Relaxed structures: Sr2AuBi

One point defect at a time was put into Sr2AuBi: Sr vacancy; Au vacancy; Au interstitial. The perfect cell has 32 atoms. Its lattice was held, and the atoms relaxed.

Sr2AuBi (P4/mmm), relaxed in r2SCAN:
{"group": "P4/mmm", "cell": {"a": 5.593, "c": 4.047}, "sites": [["Au", "1a", 0, 0, 0], ["Bi", "1c", 0.5, 0.5, 0], ["Sr", "2e", 0, 0.5, 0.5]]}

Sr2AuBi (P4/mmm), relaxed in PBEsol:
{"group": "P4/mmm", "cell": {"a": 5.517, "c": 3.984}, "sites": [["Au", "1a", 0, 0, 0], ["Bi", "1c", 0.5, 0.5, 0], ["Sr", "2e", 0, 0.5, 0.5]]}

A neutral Sr vacancy in Sr2AuBi (P4/mmm), 32-atom cell, relaxed in r2SCAN:
{"group": "Immm", "cell": {"a": 11.187, "b": 11.187, "c": 16.189}, "sites": [["Au", "8m", 0.2324, 0.5, 0.36], ["Au", "8m", 0.2436, 0, 0.346], ["Bi", "8l", 0, 0.2462, 0.38], ["Bi", "8l", 0, 0.256, 0.1249], ["Sr", "2b", 0, 0.5, 0.5], ["Sr", "2c", 0, 0, 0.5], ["Sr", "2d", 0, 0.5, 0], ["Sr", "4i", 0, 0, 0.2348], ["Sr", "4j", 0, 0.5, 0.251], ["Sr", "8k", 0.25, 0.25, 0.25], ["Sr", "8n", 0.2346, 0.2102, 0]]}

A neutral Sr vacancy in Sr2AuBi (P4/mmm), 32-atom cell, relaxed in PBEsol:
{"group": "Immm", "cell": {"a": 11.034, "b": 11.034, "c": 15.936}, "sites": [["Au", "8m", 0.2277, 0.5, 0.3595], ["Au", "8m", 0.2429, 0, 0.367], ["Bi", "8l", 0, 0.2461, 0.1167], ["Bi", "8l", 0, 0.2472, 0.3722], ["Sr", "2b", 0, 0.5, 0.5], ["Sr", "2c", 0, 0, 0.5], ["Sr", "2d", 0, 0.5, 0], ["Sr", "4i", 0, 0, 0.2361], ["Sr", "4j", 0, 0.5, 0.2426], ["Sr", "8k", 0.25, 0.25, 0.25], ["Sr", "8n", 0.2486, 0.2307, 0]]}

A neutral Au vacancy in Sr2AuBi (P4/mmm), 32-atom cell, relaxed in r2SCAN:
{"group": "I4/mmm", "cell": {"a": 11.187, "c": 16.189}, "sites": [["Au", "2b", 0, 0, 0.5], ["Au", "4c", 0, 0.5, 0], ["Au", "4d", 0, 0.5, 0.25], ["Au", "4e", 0, 0, 0.2285], ["Bi", "8f", 0.25, 0.25, 0.25], ["Bi", "8h", 0.2442, 0.2442, 0], ["Sr", "16n", 0, 0.2495, 0.3769], ["Sr", "16n", 0, 0.2582, 0.1287]]}

A neutral Au vacancy in Sr2AuBi (P4/mmm), 32-atom cell, relaxed in PBEsol:
{"group": "I4/mmm", "cell": {"a": 11.034, "c": 15.936}, "sites": [["Au", "2b", 0, 0, 0.5], ["Au", "4c", 0, 0.5, 0], ["Au", "4d", 0, 0.5, 0.25], ["Au", "4e", 0, 0, 0.2402], ["Bi", "8f", 0.25, 0.25, 0.25], ["Bi", "8h", 0.2446, 0.2446, 0], ["Sr", "16n", 0, 0.2488, 0.3768], ["Sr", "16n", 0, 0.2585, 0.1289]]}

A neutral Au interstitial in Sr2AuBi (P4/mmm), 32-atom cell, relaxed in r2SCAN:
{"group": "I4mm", "cell": {"a": 11.187, "c": 16.189}, "sites": [["Au", "2a", 0, 0, 0.2287], ["Au", "2a", 0, 0, 0.4049], ["Au", "2a", 0, 0, 0.57], ["Au", "2a", 0, 0, 0.751], ["Au", "2a", 0, 0, 0.9988], ["Au", "4b", 0, 0.5, 0.2459], ["Au", "4b", 0, 0.5, 0.4994], ["Bi", "8c", 0.2471, 0.2471, 0.4973], ["Bi", "8c", 0.2493, 0.2493, 0.248], ["Sr", "8d", 0, 0.2423, 0.8734], ["Sr", "8d", 0, 0.2462, 0.1208], ["Sr", "8d", 0, 0.2629, 0.6265], ["Sr", "8d", 0, 0.269, 0.3699]]}

A neutral Au interstitial in Sr2AuBi (P4/mmm), 32-atom cell, relaxed in PBEsol:
{"group": "I4mm", "cell": {"a": 11.034, "c": 15.936}, "sites": [["Au", "2a", 0, 0, 0.0009], ["Au", "2a", 0, 0, 0.2316], ["Au", "2a", 0, 0, 0.4061], ["Au", "2a", 0, 0, 0.5704], ["Au", "2a", 0, 0, 0.7486], ["Au", "4b", 0, 0.5, 0.2461], ["Au", "4b", 0, 0.5, 0.4986], ["Bi", "8c", 0.2467, 0.2467, 0.4972], ["Bi", "8c", 0.2494, 0.2494, 0.2478], ["Sr", "8d", 0, 0.2428, 0.8737], ["Sr", "8d", 0, 0.2466, 0.1206], ["Sr", "8d", 0, 0.2634, 0.6264], ["Sr", "8d", 0, 0.2687, 0.3693]]}
